Computed properties of Y4Pt3Pd (P4/mmm)

This crystal was built from Y4Rh3Pd (P4/mmm) by replacing Rh by Pt.

Our DFT code relaxed the cell in r2SCAN, with our DFT code's soft PAW datasets, plane waves to 500 eV, Gaussian smearing of 0.1 eV. A copy was also relaxed with the hybrid HSE06 (our DFT code) and PBEsol (our DFT code).

Computing times, on virtual CPUs of a shared AMD EPYC server
Method | k-points | One run
r2SCAN (our DFT code) | 8×8×5 | 44 s on 1 CPU
PBEsol (our DFT code) | 8×8×5 | 28 s on 1 CPU
rMS-RPBEl (VASP) | 8×8×5 | not given
r2SCAN+SOC (our DFT code) | 8×8×5 | 59 s on 2 CPUs
HISS (our DFT code) | 7×7×4 | 32 s on 6 CPUs
HSE06 (our DFT code) | 7×7×4 | 32 s on 6 CPUs
One run is the wall time to compute the 8-atom cell from scratch, at fixed geometry with those k-points, plus any analysis of its bands, orbitals and charges, which differs between methods.

The resistivity is only the part that phonons cause in a perfect, ordered crystal, by the Boltzmann equation with harmonic phonons and no thermal expansion. In tests, half of 74 compounds measured 1.1 to 2 times r2SCAN's value, or 1.2 to 2.1 times PBEsol's, in part from their defects. A quarter measured more, carbides often several times as much, and a few about a third less than was computed. Spin-orbit coupling is left out, and can matter with Pt: in tests with Ta, W, Re, Ir and Pt, leaving it out put the resistivity 4 to 36% low. The mean over directions is the inverse of the mean conductivity, and is near a polycrystal's value. HSE06 tends to make a metal's bands too wide and its moments too large, so a GGA is often nearer to measurement.

Method | Formation energy (eV/atom) | Volume per atom (Å³) | Resistivity from phonons at 300 K (mean over directions), in μΩ cm | Bulk modulus (GPa)
r2SCAN | −1.206 | 21.18 | 11.85 | n/a
HSE06 | −1.267 | 21.19 | n/a | 111
PBEsol | −1.094 | 20.60 | 12.39 | 117

It has no band gap in r2SCAN. It has none in HISS or HSE06 either.

At 0 K, r2SCAN finds no imaginary vibration in a supercell of 144 atoms.

{"space_group": "P4/mmm (No. 123)", "abc_angstrom": [4.92, 4.92, 7], "angles": [90, 90, 90], "sites": [["Y", "4i", 0, 0.5, 0.2483], ["Pt", "1a", 0, 0, 0], ["Pt", "1b", 0, 0, 0.5], ["Pt", "1c", 0.5, 0.5, 0], ["Pd", "1d", 0.5, 0.5, 0.5]]}